Computed properties of Mo3Al3SiGe2 (C2)

Mo3Al3SiGe2 was built from MoAlGe (P3212) by replacing 33.3% of the Ge by Si in an ordered pattern.

Method
Structure relaxed by r2SCAN in the program VASP. Relaxed separately: PBEsol (VASP) and the machine-learned potential PET-OMat-S.

Computing times, on virtual CPUs of a shared server
Method | k-points | One run
r2SCAN (VASP) | 8×8×5 | not given
r2SCAN (GPAW) | 8×8×5 | 3.2 min on 8 CPUs
PBEsol (VASP) | 8×8×5 | not given
LAK (VASP) | 8×8×5 | not given
PET-OMat-S | n/a | under 1 s on 1 CPU
One run is the wall time to compute the 9-atom cell from scratch, at fixed geometry with those k-points, plus any analysis of its bands, orbitals and charges, which differs between methods.

The density of states is a broadened average over interpolated bands, and can be 20% or more from the value at the Fermi level itself.

Structure
The crystal is monoclinic (C2). Its primitive cell in POSCAR format:
Mo3Al3SiGe2
1.0
-2.3943 4.1486 0.0046
-2.3956 -4.1493 -0.0092
0.0064 0.011 6.643
Al Si Ge Mo
3 1 2 3
Direct
0.6662 0.8331 0
0.1645 0.8292 0.6697
0.1645 0.3353 0.3303
0.0091 0.5045 0
0.4958 0.504 0.6657
0.4958 0.9918 0.3343
0.3396 0.1698 0
0.8322 0.1738 0.6695
0.8322 0.6584 0.3305

Properties
Method | Formation energy (eV/atom) | Volume per atom (Å³) | Bulk modulus (GPa) | Density of states within 0.4 eV of E_F (states/eV per atom)
r2SCAN | −0.314 | 14.67 | n/a | 0.44
PBEsol | −0.361 | 14.55 | n/a | 0.47
PET-OMat-S | −0.306 | 14.94 | 162 | n/a

It has no band gap in r2SCAN, and the states at the Fermi level are mainly Mo d.

Stability
At 0 K, PET-OMat-S finds no imaginary vibration in a supercell of 72 atoms.